Relaxed structures: Y5Sc3As8

One point defect at a time was put into Y5Sc3As8: Y-on-Sc antisite; Sc-on-Y antisite (site 2 of 3). The perfect cell has 32 atoms. Its lattice was held, and the atoms relaxed.

Y5Sc3As8 (R-3m), relaxed in mBEEF (VASP):
{"group": "R-3m", "cell": {"a": 8.08, "c": 19.762}, "sites": [["As", "6c", 0, 0, 0.2548], ["As", "18h", 0.0063, 0.5031, 0.2532], ["Sc", "9e", 0, 0.5, 0], ["Y", "3a", 0, 0, 0], ["Y", "3b", 0, 0, 0.5], ["Y", "9d", 0, 0.5, 0.5]]}

A neutral Y-on-Sc antisite in Y5Sc3As8 (R-3m), 32-atom cell, relaxed in r2SCAN (VASP):
{"group": "C2/m", "cell": {"a": 13.976, "b": 8.069, "c": 13.957, "beta": 109.5}, "sites": [["As", "4i", 0.1272, 0.5, 0.8833], ["As", "4i", 0.1298, 0.5, 0.3797], ["As", "4i", 0.1298, 0, 0.88], ["As", "4i", 0.13, 0, 0.3787], ["As", "8j", 0.1244, 0.2556, 0.1191], ["As", "8j", 0.1279, 0.2508, 0.6237], ["Sc", "2b", 0, 0.5, 0], ["Sc", "4e", 0.25, 0.25, 0], ["Sc", "4f", 0.25, 0.25, 0.5], ["Y", "2a", 0, 0, 0], ["Y", "2c", 0, 0, 0.5], ["Y", "2d", 0, 0.5, 0.5], ["Y", "4i", 0.2489, 0, 0.2461], ["Y", "4i", 0.2494, 0.5, 0.2491], ["Y", "8j", 0.0001, 0.2506, 0.751]]}

A neutral Y-on-Sc antisite in Y5Sc3As8 (R-3m), 32-atom cell, relaxed in PBEsol (VASP):
{"group": "C2/m", "cell": {"a": 13.81, "b": 7.973, "c": 13.761, "beta": 109.54}, "sites": [["As", "4i", 0.1273, 0.5, 0.8838], ["As", "4i", 0.13, 0.5, 0.3799], ["As", "4i", 0.1301, 0, 0.8804], ["As", "4i", 0.1303, 0, 0.3789], ["As", "8j", 0.1244, 0.256, 0.1188], ["As", "8j", 0.1281, 0.2509, 0.6236], ["Sc", "2b", 0, 0.5, 0], ["Sc", "4e", 0.25, 0.25, 0], ["Sc", "4f", 0.25, 0.25, 0.5], ["Y", "2a", 0, 0, 0], ["Y", "2c", 0, 0, 0.5], ["Y", "2d", 0, 0.5, 0.5], ["Y", "4i", 0.2487, 0, 0.2456], ["Y", "4i", 0.2495, 0.5, 0.2492], ["Y", "8j", 0.0001, 0.2505, 0.7509]]}

A neutral Y-on-Sc antisite in Y5Sc3As8 (R-3m), 32-atom cell, relaxed in mBEEF (VASP):
{"group": "C2/m", "cell": {"a": 13.995, "b": 8.08, "c": 13.976, "beta": 109.5}, "sites": [["As", "4i", 0.1271, 0.5, 0.8832], ["As", "4i", 0.1297, 0.5, 0.3796], ["As", "4i", 0.1297, 0, 0.8799], ["As", "4i", 0.13, 0, 0.3787], ["As", "8j", 0.1245, 0.2555, 0.1192], ["As", "8j", 0.1278, 0.2508, 0.6237], ["Sc", "2b", 0, 0.5, 0], ["Sc", "4e", 0.25, 0.25, 0], ["Sc", "4f", 0.25, 0.25, 0.5], ["Y", "2a", 0, 0, 0], ["Y", "2c", 0, 0, 0.5], ["Y", "2d", 0, 0.5, 0.5], ["Y", "4i", 0.2491, 0, 0.2462], ["Y", "4i", 0.2495, 0.5, 0.2491], ["Y", "8j", 0, 0.2506, 0.751]]}

A neutral Sc-on-Y antisite (site 2 of 3) in Y5Sc3As8 (R-3m), 32-atom cell, relaxed in r2SCAN (VASP):
{"group": "R-3m", "cell": {"a": 8.069, "c": 39.469}, "sites": [["As", "6c", 0, 0, 0.1225], ["As", "6c", 0, 0, 0.3773], ["As", "18h", 0.0054, 0.5027, 0.1231], ["As", "18h", 0.0139, 0.507, 0.6245], ["Sc", "3a", 0, 0, 0], ["Sc", "18h", 0.0009, 0.5004, 0.7497], ["Y", "3b", 0, 0, 0.5], ["Y", "6c", 0, 0, 0.2512], ["Y", "9d", 0, 0.5, 0.5], ["Y", "9e", 0, 0.5, 0]]}

A neutral Sc-on-Y antisite (site 2 of 3) in Y5Sc3As8 (R-3m), 32-atom cell, relaxed in PBEsol (VASP):
{"group": "R-3m", "cell": {"a": 7.973, "c": 38.905}, "sites": [["As", "6c", 0, 0, 0.1224], ["As", "6c", 0, 0, 0.3775], ["As", "18h", 0.0056, 0.5028, 0.1229], ["As", "18h", 0.0147, 0.5073, 0.6245], ["Sc", "3a", 0, 0, 0], ["Sc", "18h", 0.0007, 0.5003, 0.7498], ["Y", "3b", 0, 0, 0.5], ["Y", "6c", 0, 0, 0.2513], ["Y", "9d", 0, 0.5, 0.5], ["Y", "9e", 0, 0.5, 0]]}

A neutral Sc-on-Y antisite (site 2 of 3) in Y5Sc3As8 (R-3m), 32-atom cell, relaxed in mBEEF (VASP):
{"group": "R-3m", "cell": {"a": 8.08, "c": 39.524}, "sites": [["As", "6c", 0, 0, 0.1226], ["As", "6c", 0, 0, 0.3774], ["As", "18h", 0.0051, 0.5026, 0.1231], ["As", "18h", 0.0139, 0.5069, 0.6245], ["Sc", "3a", 0, 0, 0], ["Sc", "18h", 0.0004, 0.5002, 0.7499], ["Y", "3b", 0, 0, 0.5], ["Y", "6c", 0, 0, 0.2512], ["Y", "9d", 0, 0.5, 0.5], ["Y", "9e", 0, 0.5, 0]]}
